Relaxed structures from a DFT study of H on O's site in Sc2O3 (Ia-3)

They can include metastable forms and reference structures, such as a clean host or a free molecule. Learned potentials proposed many of the starting structures, and made any amorphous part.

A periodic cell (HO47Sc32, charge +1), relaxed in r2SCAN:
80
Lattice="0 0 -9.8336 0 9.8336 0 9.8336 0 0" pbc="T T T"
Sc 0.007 4.925 -9.823
Sc 2.464 7.714 -9.823
O 3.511 1.285 -8.906
O 6.314 3.623 -8.904
O 1.395 6.207 -8.891
O 8.444 8.546 -8.903
O 5.858 6.308 -8.55
O 8.902 1.386 -8.549
O 0.943 3.516 -8.547
O 3.628 3.976 -8.45
O 3.975 8.444 -8.546
O 6.204 0.938 -8.45
O 8.547 5.856 -8.442
O 1.285 8.908 -8.437
Sc 4.922 2.469 -7.743
Sc 0.002 7.366 -7.738
Sc 2.115 4.917 -7.377
Sc 7.027 4.912 -7.379
Sc 2.805 9.828 -7.382
Sc 7.714 9.831 -7.393
Sc 9.83 2.461 -7.021
Sc 4.915 7.371 -7.034
O 8.547 3.97 -6.304
O 3.627 5.86 -6.308
O 6.203 8.893 -6.309
O 1.294 0.942 -6.244
O 3.985 1.403 -6.219
O 5.854 3.521 -6.213
O 0.938 6.314 -6.206
O 8.893 8.428 -6.212
O 8.445 1.272 -5.856
O 1.398 3.627 -5.859
O 6.311 6.205 -5.861
O 3.521 8.551 -5.862
Sc 2.532 2.133 -4.979
Sc 9.795 9.762 -4.977
Sc 7.367 2.797 -4.925
Sc 0.006 4.923 -4.921
Sc 4.925 4.923 -4.923
Sc 2.462 7.033 -4.921
Sc 7.357 7.714 -4.913
Sc 4.918 9.823 -4.922
O 6.288 1.284 -3.981
O 3.53 3.639 -3.987
O 8.438 6.196 -3.977
O 1.388 8.592 -3.971
H 0.932 1.384 -3.657
O 8.933 3.481 -3.635
O 3.98 6.313 -3.633
O 5.85 8.442 -3.632
O 3.565 0.961 -3.548
O 6.218 3.969 -3.53
O 1.289 5.879 -3.527
O 8.546 8.901 -3.535
Sc 4.912 2.465 -2.812
Sc 9.828 7.374 -2.799
Sc 7.02 0.001 -2.462
Sc 2.808 4.928 -2.462
Sc 7.725 4.919 -2.465
Sc 2.149 9.785 -2.424
Sc 9.798 2.5 -2.068
Sc 4.929 7.362 -2.111
O 8.547 0.947 -1.404
O 1.282 3.986 -1.395
O 6.211 5.847 -1.401
O 3.635 8.889 -1.398
O 5.849 1.392 -1.294
O 3.973 3.529 -1.298
O 8.895 6.304 -1.289
O 0.949 8.427 -1.279
O 1.392 1.293 -1.025
O 8.453 3.621 -0.943
O 3.529 6.208 -0.942
O 6.309 8.544 -0.944
Sc 7.37 2.099 0.001
Sc 2.463 2.809 -0.013
Sc 4.918 4.917 -0.004
Sc 7.375 7.025 -0.006
Sc 4.922 9.832 0
Sc 9.83 9.828 -0.009

A periodic cell (HO47Sc32, charge -1), relaxed in r2SCAN:
80
Lattice="0 0 -9.8336 0 9.8336 0 9.8336 0 0" pbc="T T T"
Sc 9.819 4.908 -9.824
O 3.512 1.29 -8.901
O 6.312 3.624 -8.92
O 1.384 6.214 -8.886
O 8.431 8.54 -8.904
O 5.844 6.301 -8.566
O 3.966 8.449 -8.552
O 6.207 0.934 -8.463
O 8.896 1.389 -8.548
O 0.934 3.519 -8.534
O 3.631 3.981 -8.458
O 8.533 5.867 -8.436
O 1.278 8.909 -8.43
Sc 4.922 2.458 -7.745
Sc 9.832 7.367 -7.728
Sc 2.796 0.013 -7.365
Sc 2.111 4.928 -7.386
Sc 7.034 4.902 -7.393
Sc 7.714 9.821 -7.396
Sc 0.003 2.446 -7.026
Sc 4.914 7.375 -7.048
O 8.558 3.957 -6.32
O 3.635 5.864 -6.323
O 6.201 8.879 -6.329
O 1.288 0.951 -6.215
O 4.005 1.386 -6.226
O 5.867 3.524 -6.231
O 0.943 6.31 -6.204
O 8.864 8.403 -6.22
O 8.432 1.262 -5.875
O 1.417 3.633 -5.898
O 6.326 6.201 -5.892
O 3.517 8.544 -5.875
Sc 9.785 9.764 -4.952
Sc 4.909 -0.001 -4.937
Sc 2.485 2.195 -4.902
Sc 7.375 2.794 -4.931
Sc 0.046 4.86 -4.875
Sc 4.952 4.939 -4.932
Sc 2.455 7.036 -4.922
Sc 7.366 7.694 -4.916
O 3.639 3.637 -4.062
O 6.304 1.275 -3.997
O 8.441 6.176 -3.98
O 1.389 8.583 -3.994
O 8.866 3.486 -3.655
O 3.62 0.916 -3.552
H 0.732 1.202 -3.556
O 3.971 6.303 -3.647
O 5.839 8.423 -3.644
O 6.223 3.969 -3.534
O 1.289 5.893 -3.529
O 8.516 8.838 -3.527
Sc 4.924 2.446 -2.834
Sc 9.829 7.373 -2.804
Sc 2.115 0.032 -2.462
Sc 2.764 4.811 -2.533
Sc 7.729 4.9 -2.465
Sc 7.027 9.823 -2.467
Sc 0.091 2.497 -2.166
Sc 4.887 7.359 -2.124
O 8.531 0.907 -1.39
O 6.2 5.851 -1.414
O 3.618 8.896 -1.398
O 5.851 1.386 -1.305
O 3.982 3.504 -1.316
O 1.296 4.062 -1.296
O 8.882 6.313 -1.287
O 0.932 8.43 -1.285
O 1.386 1.301 -0.954
O 8.449 3.625 -0.957
O 3.509 6.194 -0.952
O 6.289 8.536 -0.946
Sc 4.906 0.002 -0.014
Sc 7.397 2.1 -0.033
Sc 2.45 2.824 -0.014
Sc 4.901 4.916 -0.032
Sc 7.364 7.022 -0.013
Sc 2.451 7.716 -0.015
Sc 9.819 9.832 -0.034

A periodic cell (HO47Sc32, atomic moments summing to 0.7 μB), relaxed in r2SCAN:
80
Lattice="0 0 -9.8336 0 9.8336 0 9.8336 0 0" pbc="T T T"
Sc 2.457 7.716 -9.831
O 3.512 1.29 -8.9
O 6.313 3.627 -8.905
O 1.388 6.208 -8.89
O 8.442 8.543 -8.898
O 5.854 6.308 -8.553
O 6.206 0.937 -8.453
O 8.904 1.388 -8.544
O 0.942 3.521 -8.541
O 3.63 3.979 -8.452
O 3.971 8.449 -8.545
O 8.544 5.858 -8.442
O 1.285 8.905 -8.431
Sc 4.926 2.465 -7.742
Sc 9.83 7.372 -7.725
Sc 2.798 0.004 -7.371
Sc 2.113 4.924 -7.381
Sc 7.031 4.912 -7.381
Sc 7.717 9.829 -7.387
Sc 0.002 2.455 -7.022
Sc 4.915 7.376 -7.034
O 8.552 3.97 -6.313
O 3.628 5.863 -6.308
O 6.201 8.889 -6.314
O 1.295 0.956 -6.232
O 3.996 1.395 -6.219
O 5.858 3.524 -6.214
O 0.943 6.318 -6.205
O 8.882 8.431 -6.203
O 8.436 1.277 -5.873
O 1.404 3.637 -5.866
O 6.312 6.202 -5.869
O 3.52 8.549 -5.864
Sc 2.522 2.156 -4.955
Sc 7.378 2.795 -4.92
Sc 0.013 4.913 -4.914
Sc 4.934 4.929 -4.922
Sc 2.459 7.041 -4.918
Sc 7.365 7.708 -4.912
Sc 4.918 9.828 -4.923
Sc 9.789 9.805 -4.922
O 6.293 1.284 -3.986
O 3.561 3.646 -3.998
O 8.439 6.187 -3.981
O 1.386 8.59 -3.978
H 0.942 1.375 -3.656
O 8.914 3.502 -3.654
O 3.976 6.314 -3.634
O 5.843 8.439 -3.634
O 3.602 0.949 -3.545
O 6.219 3.97 -3.529
O 1.291 5.878 -3.531
O 8.521 8.848 -3.517
Sc 4.92 2.459 -2.813
Sc 9.829 7.376 -2.798
Sc 7.032 0 -2.462
Sc 2.795 4.901 -2.472
Sc 7.731 4.909 -2.464
Sc 2.128 9.828 -2.449
Sc 0.002 2.451 -2.138
Sc 4.915 7.368 -2.113
O 8.53 0.913 -1.368
O 1.289 4.009 -1.366
O 6.21 5.851 -1.403
O 3.624 8.894 -1.397
O 5.849 1.392 -1.294
O 3.978 3.523 -1.299
O 8.892 6.304 -1.289
O 0.946 8.428 -1.279
O 1.395 1.294 -0.995
O 8.455 3.608 -0.961
O 3.523 6.204 -0.944
O 6.3 8.542 -0.94
Sc 4.914 0.003 -0.004
Sc 7.384 2.101 -0.009
Sc 2.454 2.814 -0.017
Sc 0.001 4.91 -0.001
Sc 4.917 4.918 -0.011
Sc 7.374 7.025 -0.007
Sc 9.827 9.826 -0.015

A periodic cell (HO47Sc32, charge -1), relaxed in r2SCAN:
80
Lattice="0 0 -9.8336 0 9.8336 0 9.8336 0 0" pbc="T T T"
Sc 0 4.909 -9.825
O 3.523 1.293 -8.898
O 6.324 3.627 -8.914
O 1.397 6.217 -8.889
O 8.444 8.542 -8.899
O 5.858 6.304 -8.56
O 6.219 0.935 -8.459
O 8.909 1.39 -8.539
O 0.945 3.523 -8.533
O 3.641 3.985 -8.455
O 3.978 8.449 -8.55
O 8.546 5.867 -8.434
O 1.291 8.91 -8.428
Sc 4.935 2.459 -7.746
Sc 0.011 7.372 -7.726
Sc 2.811 0.012 -7.362
Sc 2.122 4.933 -7.386
Sc 7.044 4.904 -7.388
Sc 7.727 9.823 -7.389
Sc 0.019 2.445 -7.02
Sc 4.925 7.377 -7.042
O 8.567 3.96 -6.317
O 3.645 5.863 -6.317
O 6.215 8.875 -6.325
O 1.308 0.958 -6.215
O 4.034 1.37 -6.233
O 5.873 3.524 -6.224
O 0.953 6.312 -6.203
O 8.876 8.406 -6.216
O 8.446 1.268 -5.867
O 1.43 3.641 -5.894
O 6.332 6.199 -5.885
O 3.531 8.54 -5.869
Sc 2.528 2.203 -4.932
Sc 7.385 2.796 -4.925
Sc 0.048 4.867 -4.883
Sc 4.958 4.939 -4.925
Sc 2.466 7.035 -4.918
Sc 7.378 7.694 -4.913
Sc 4.924 9.83 -4.928
Sc 9.796 9.774 -4.937
O 6.324 1.276 -3.989
O 3.632 3.647 -4.034
O 8.453 6.171 -3.981
O 1.4 8.578 -3.996
O 8.881 3.487 -3.65
O 3.983 6.31 -3.64
O 5.853 8.423 -3.639
O 3.647 0.921 -3.549
O 6.232 3.971 -3.531
O 1.301 5.88 -3.528
O 8.518 8.825 -3.52
H 0.54 1.064 -3.41
Sc 4.936 2.446 -2.826
Sc 0.009 7.374 -2.803
Sc 2.112 0.051 -2.478
Sc 2.786 4.839 -2.509
Sc 7.742 4.9 -2.46
Sc 7.041 9.822 -2.461
Sc 0.083 2.478 -2.159
Sc 4.901 7.37 -2.118
O 8.532 0.909 -1.371
O 6.212 5.853 -1.41
O 3.626 8.903 -1.399
O 5.861 1.39 -1.298
O 3.995 3.509 -1.307
O 1.306 4.055 -1.31
O 8.895 6.312 -1.286
O 0.94 8.434 -1.285
O 8.459 3.626 -0.95
O 1.399 1.306 -0.946
O 3.521 6.2 -0.948
O 6.301 8.539 -0.939
Sc 0.001 0.001 -0.028
Sc 4.913 0.005 -0.013
Sc 7.406 2.1 -0.022
Sc 2.459 2.825 -0.011
Sc 4.915 4.918 -0.025
Sc 7.377 7.024 -0.01
Sc 2.459 7.728 -0.017

A periodic cell (HO47Sc32, charge -1), relaxed in r2SCAN:
80
Lattice="0 0 -9.8336 0 9.8336 0 9.8336 0 0" pbc="T T T"
Sc 9.824 4.911 -9.821
O 3.514 1.297 -8.892
O 6.313 3.63 -8.904
O 1.386 6.22 -8.885
O 8.433 8.544 -8.888
O 5.849 6.307 -8.551
O 8.901 1.393 -8.527
O 0.934 3.527 -8.528
O 3.969 8.449 -8.543
O 6.21 0.936 -8.45
O 3.631 3.988 -8.447
O 8.537 5.868 -8.427
O 1.282 8.91 -8.423
Sc 4.925 2.461 -7.741
Sc 0 7.376 -7.717
Sc 2.803 0.013 -7.357
Sc 2.111 4.936 -7.38
Sc 7.032 4.908 -7.379
Sc 7.721 9.827 -7.377
Sc 0.011 2.449 -7.01
Sc 4.915 7.379 -7.033
O 8.556 3.965 -6.308
O 3.634 5.864 -6.309
O 6.208 8.876 -6.316
O 1.303 0.964 -6.221
O 4.034 1.363 -6.233
O 5.859 3.526 -6.214
O 0.941 6.314 -6.196
O 8.874 8.417 -6.204
O 8.437 1.276 -5.854
O 1.421 3.647 -5.887
O 6.321 6.199 -5.874
O 3.522 8.541 -5.86
Sc 2.533 2.204 -4.944
Sc 7.372 2.8 -4.918
Sc 0.034 4.871 -4.88
Sc 4.943 4.94 -4.915
Sc 2.455 7.036 -4.912
Sc 7.371 7.699 -4.906
Sc 4.916 9.83 -4.919
Sc 9.793 9.793 -4.916
O 6.317 1.279 -3.978
O 3.608 3.651 -4.013
O 8.444 6.169 -3.975
O 1.389 8.577 -3.99
O 8.871 3.486 -3.639
O 3.972 6.314 -3.631
O 5.841 8.424 -3.63
O 3.641 0.926 -3.543
O 6.218 3.975 -3.523
O 1.291 5.876 -3.521
O 8.502 8.819 -3.51
H 0.39 0.952 -3.291
Sc 4.923 2.447 -2.816
Sc 9.83 7.376 -2.797
Sc 2.092 0.059 -2.479
Sc 2.783 4.856 -2.491
Sc 7.73 4.901 -2.452
Sc 7.029 9.823 -2.452
Sc 0.059 2.467 -2.146
Sc 4.891 7.376 -2.108
O 8.512 0.909 -1.351
O 6.201 5.855 -1.401
O 3.615 8.907 -1.394
O 5.847 1.393 -1.288
O 3.983 3.514 -1.297
O 1.294 4.047 -1.316
O 8.884 6.312 -1.28
O 0.926 8.436 -1.278
O 1.387 1.31 -0.935
O 8.448 3.627 -0.94
O 3.512 6.204 -0.938
O 6.292 8.54 -0.93
Sc 4.902 0.007 -0.007
Sc 9.825 0.002 -0.017
Sc 7.393 2.1 -0.009
Sc 2.448 2.827 -0.002
Sc 4.908 4.92 -0.016
Sc 7.369 7.026 -0.001
Sc 2.448 7.734 -0.011

A periodic cell (HO95Sc64, charge +1), relaxed in r2SCAN:
160
Lattice="-9.8336 -9.8336 0 -9.8336 0 -9.8336 0 -9.8336 -9.8336" pbc="T T T"
O -11.233 -11.121 -18.724
O -13.815 -13.357 -18.379
O -16.037 -15.687 -18.274
Sc -12.645 -14.749 -17.207
Sc -11.962 -9.831 -17.225
Sc -14.758 -12.291 -16.859
Sc -9.837 -7.375 -16.85
O -16.042 -13.811 -16.142
O -13.465 -10.773 -16.143
O -8.537 -8.894 -16.069
O -15.675 -18.265 -16.046
O -13.817 -16.14 -16.04
O -10.781 -11.24 -16.041
O -18.268 -16.046 -15.684
O -13.36 -13.461 -15.689
O -11.22 -8.562 -15.683
Sc -9.874 -9.917 -14.817
Sc -7.292 -7.699 -14.816
Sc -12.297 -16.856 -14.75
Sc -14.748 -14.739 -14.749
Sc -9.841 -14.744 -14.747
Sc -17.212 -12.639 -14.749
Sc -12.321 -11.949 -14.739
O -13.379 -18.378 -13.809
O -16.143 -16.029 -13.813
O -11.234 -13.453 -13.806
O -8.444 -11.074 -13.804
O -13.362 -8.546 -13.816
O -10.776 -16.139 -13.461
O -15.692 -13.351 -13.458
O -13.817 -11.225 -13.458
H -8.901 -8.435 -13.486
O -10.734 -6.354 -13.46
O -13.467 -15.691 -13.352
O -18.382 -13.813 -13.356
O -8.548 -13.788 -13.353
O -11.122 -10.759 -13.363
O -6.27 -8.873 -13.376
Sc -14.754 -17.199 -12.637
Sc -9.844 -12.293 -12.632
Sc -16.86 -14.735 -12.288
Sc -11.945 -14.749 -12.288
Sc -7.68 -9.888 -12.252
Sc -12.652 -9.829 -12.293
Sc -2.813 -9.833 -12.29
Sc -11.944 -4.908 -12.295
Sc -9.836 -17.205 -11.942
Sc -14.755 -12.286 -11.934
Sc -4.903 -12.309 -11.941
Sc -9.877 -7.33 -11.884
O -11.129 -18.724 -11.226
O -8.547 -15.685 -11.226
O -13.466 -13.809 -11.226
O -16.043 -10.765 -11.222
O -6.197 -10.78 -11.229
O -11.119 -8.888 -11.232
O -8.554 -5.849 -11.224
O -10.774 -13.353 -11.118
O -18.734 -11.225 -11.116
O -8.882 -11.241 -11.113
O -13.812 -8.439 -11.122
O -3.989 -8.441 -11.122
O -5.861 -6.302 -11.124
O -10.773 -3.524 -11.12
O -8.439 -8.537 -10.861
O -11.23 -16.035 -10.77
O -16.15 -13.455 -10.768
O -6.304 -13.462 -10.77
O -13.358 -11.117 -10.77
O -3.524 -11.124 -10.772
O -11.22 -6.209 -10.769
Sc -7.379 -16.858 -9.835
Sc -9.838 -14.754 -9.83
Sc -14.752 -14.744 -9.831
Sc -12.297 -12.64 -9.831
Sc -7.372 -11.958 -9.812
Sc -17.21 -11.934 -9.833
Sc -14.755 -9.833 -9.834
Sc -9.835 -9.844 -9.835
Sc -4.91 -9.834 -9.825
Sc -0.007 -9.827 -9.836
Sc -12.304 -7.737 -9.824
Sc -2.463 -7.718 -9.836
Sc -7.37 -7.019 -9.839
Sc -9.827 -4.899 -9.821
Sc -12.294 -2.81 -9.83
O -8.441 -13.466 -8.89
O -11.223 -11.118 -8.902
O -16.148 -8.544 -8.887
O -6.326 -8.547 -8.908
O -13.351 -6.206 -8.899
O -3.529 -6.203 -8.896
O -8.442 -3.622 -8.89
O -10.765 -8.444 -8.552
O -8.897 -6.313 -8.55
O -8.896 -16.149 -8.538
O -13.816 -13.354 -8.542
O -15.696 -11.221 -8.538
O -5.857 -11.225 -8.545
O -0.946 -8.438 -8.537
O -11.124 -13.81 -8.437
O -8.547 -10.769 -8.443
O -13.461 -8.897 -8.44
O -3.639 -8.892 -8.441
O -6.212 -5.853 -8.442
O -11.122 -3.978 -8.44
O -8.553 -0.926 -8.426
Sc -9.838 -12.292 -7.724
Sc -14.74 -7.366 -7.741
Sc -4.927 -7.367 -7.727
Sc -9.833 -2.467 -7.736
Sc -7.725 -14.748 -7.378
Sc -16.859 -9.842 -7.379
Sc -11.94 -9.834 -7.373
Sc -7.032 -9.83 -7.372
Sc -7.726 -4.917 -7.369
Sc -2.811 -4.917 -7.374
Sc -9.838 -7.371 -7.023
Sc -4.918 -2.46 -7.024
O -13.466 -10.769 -6.304
O -8.552 -8.892 -6.309
O -1.286 -5.866 -6.306
O -11.126 -5.849 -6.307
O -6.21 -3.973 -6.304
O -8.899 -13.363 -6.204
O -10.775 -11.227 -6.205
O -5.861 -8.436 -6.21
O -3.978 -6.314 -6.205
O -8.899 -3.512 -6.202
O -6.316 -11.12 -5.856
O -11.234 -8.543 -5.856
O -8.447 -6.199 -5.853
O -3.525 -3.628 -5.854
O -6.314 -1.282 -5.85
Sc -9.828 -14.747 -4.92
Sc -12.291 -11.943 -4.918
Sc -9.837 -9.832 -4.914
Sc -4.927 -9.83 -4.919
Sc -7.381 -7.722 -4.915
Sc -2.465 -7.033 -4.92
Sc -4.917 -4.917 -4.917
Sc -7.374 -2.806 -4.917
Sc -4.909 -0.012 -4.914
O -8.445 -11.121 -3.975
O -6.311 -6.201 -3.977
O -1.395 -3.642 -3.978
O -8.901 -8.438 -3.628
O -5.856 -3.519 -3.628
O -3.987 -1.393 -3.627
O -11.129 -10.776 -3.521
O -6.21 -8.892 -3.524
O -3.613 -5.86 -3.528
Sc -9.834 -12.288 -2.806
Sc -4.921 -7.374 -2.81
Sc -7.73 -9.83 -2.458
Sc -7.027 -4.914 -2.457
O -3.622 -3.986 -1.396
O -5.856 -6.31 -1.288
O -8.445 -8.543 -0.936
Sc -4.918 -4.919 0

A periodic cell (HO95Sc64, charge -1), relaxed in r2SCAN:
160
Lattice="-9.8336 -9.8336 0 -9.8336 0 -9.8336 0 -9.8336 -9.8336" pbc="T T T"
O -11.224 -11.118 -18.726
O -13.811 -13.357 -18.384
O -16.025 -15.688 -18.276
Sc -12.632 -14.757 -17.212
Sc -11.949 -9.836 -17.209
Sc -14.748 -12.288 -16.864
Sc -9.818 -7.387 -16.846
O -15.637 -18.29 -16.051
O -16.018 -13.806 -16.145
O -13.467 -10.768 -16.137
O -13.78 -16.143 -16.042
O -10.799 -11.257 -16.036
O -8.534 -8.888 -16.03
O -18.236 -16.039 -15.736
O -13.33 -13.453 -15.711
O -11.226 -8.566 -15.69
Sc -9.873 -9.899 -14.771
Sc -12.272 -16.855 -14.744
Sc -14.701 -14.722 -14.741
Sc -9.824 -14.746 -14.738
Sc -17.199 -12.646 -14.742
Sc -12.306 -11.951 -14.728
Sc -14.753 -9.84 -14.74
Sc -7.331 -7.624 -14.725
Sc -9.774 -4.983 -14.695
O -16.003 -16.038 -13.886
O -13.344 -18.381 -13.807
O -11.224 -13.476 -13.804
O -8.438 -11.092 -13.815
O -13.365 -8.552 -13.811
O -10.744 -16.146 -13.452
O -15.687 -13.368 -13.459
O -13.832 -11.237 -13.454
O -10.813 -6.344 -13.465
O -6.207 -8.911 -13.371
H -9.134 -8.667 -13.359
O -13.416 -15.692 -13.348
O -18.37 -13.788 -13.35
O -8.535 -13.797 -13.341
O -11.145 -10.814 -13.345
Sc -14.729 -17.213 -12.648
Sc -9.83 -12.281 -12.628
Sc -16.905 -14.869 -12.352
Sc -11.922 -14.755 -12.279
Sc -12.637 -9.834 -12.277
Sc -7.711 -9.798 -12.28
Sc -2.801 -9.841 -12.291
Sc -11.939 -4.928 -12.284
Sc -9.739 -7.333 -11.986
Sc -9.82 -17.213 -11.931
Sc -14.769 -12.316 -11.932
Sc -4.913 -12.289 -11.937
O -11.112 -18.733 -11.221
O -8.535 -15.688 -11.224
O -13.452 -13.818 -11.224
O -16.038 -10.776 -11.214
O -6.203 -10.765 -11.225
O -11.134 -8.924 -11.208
O -10.762 -13.356 -11.112
O -18.722 -11.233 -11.105
O -8.889 -11.232 -11.116
O -13.816 -8.441 -11.117
O -3.962 -8.444 -11.12
O -5.837 -6.326 -11.131
O -8.533 -5.777 -11.105
O -10.774 -3.518 -11.108
O -11.213 -16.044 -10.761
O -16.147 -13.475 -10.761
O -6.306 -13.459 -10.767
O -13.363 -11.132 -10.76
O -3.522 -11.122 -10.765
O -8.44 -8.525 -10.771
O -11.212 -6.198 -10.772
Sc -9.841 -9.828 -9.857
Sc -12.26 -7.731 -9.852
Sc -7.363 -16.858 -9.827
Sc -9.825 -14.753 -9.824
Sc -14.757 -14.747 -9.845
Sc -12.289 -12.645 -9.825
Sc -17.196 -11.956 -9.821
Sc -7.377 -11.932 -9.835
Sc -14.747 -9.836 -9.825
Sc -4.92 -9.825 -9.839
Sc -2.45 -7.726 -9.829
Sc -7.373 -7.005 -9.831
Sc -14.74 -4.919 -9.833
Sc -9.842 -4.922 -9.81
Sc -12.286 -2.81 -9.833
Sc -9.822 -0.004 -9.825
O -8.435 -13.461 -8.899
O -11.225 -11.129 -8.882
O -16.142 -8.544 -8.881
O -6.308 -8.542 -8.891
O -13.34 -6.204 -8.906
O -3.516 -6.208 -8.891
O -8.438 -3.619 -8.86
O -8.889 -16.153 -8.55
O -13.805 -13.363 -8.537
O -15.685 -11.224 -8.527
O -5.849 -11.219 -8.546
O -10.76 -8.439 -8.535
O -0.93 -8.443 -8.537
O -8.891 -6.312 -8.509
O -11.112 -13.816 -8.432
O -8.538 -10.772 -8.435
O -13.447 -8.901 -8.444
O -3.627 -8.896 -8.44
O -6.201 -5.847 -8.434
O -11.126 -3.959 -8.418
O -8.545 -0.92 -8.41
Sc -9.82 -12.295 -7.712
Sc -14.725 -7.378 -7.726
Sc -4.916 -7.369 -7.727
Sc -9.828 -2.462 -7.719
Sc -7.71 -14.739 -7.378
Sc -11.929 -9.836 -7.374
Sc -7.024 -9.831 -7.374
Sc -7.725 -4.917 -7.359
Sc -2.791 -4.928 -7.365
Sc -16.85 -9.822 -7.341
Sc -9.823 -7.38 -7.012
Sc -4.905 -2.462 -7.016
O -13.442 -10.789 -6.311
O -8.538 -8.898 -6.298
O -11.104 -5.852 -6.303
O -1.269 -5.884 -6.306
O -6.201 -3.977 -6.297
O -8.876 -13.363 -6.2
O -10.759 -11.23 -6.195
O -5.851 -8.435 -6.2
O -3.977 -6.312 -6.204
O -8.888 -3.514 -6.186
O -6.312 -11.12 -5.858
O -11.217 -8.549 -5.844
O -8.43 -6.205 -5.833
O -3.513 -3.641 -5.849
O -6.299 -1.293 -5.845
Sc -12.274 -11.96 -4.909
Sc -14.744 -9.83 -4.921
Sc -9.826 -9.842 -4.907
Sc -7.371 -7.731 -4.905
Sc -2.457 -7.04 -4.908
Sc -4.91 -4.921 -4.91
Sc -7.366 -2.799 -4.902
O -8.429 -11.119 -3.967
O -6.31 -6.206 -3.972
O -1.381 -3.646 -3.963
O -8.892 -8.446 -3.618
O -5.848 -3.523 -3.622
O -3.962 -1.406 -3.623
O -11.112 -10.779 -3.514
O -6.206 -8.898 -3.514
O -3.638 -5.86 -3.515
Sc -9.824 -12.306 -2.8
Sc -4.914 -7.381 -2.803
Sc -7.015 -4.915 -2.451
Sc -7.721 -9.843 -2.446
O -3.627 -3.977 -1.397
O -5.849 -6.309 -1.286
O -8.429 -8.546 -0.93
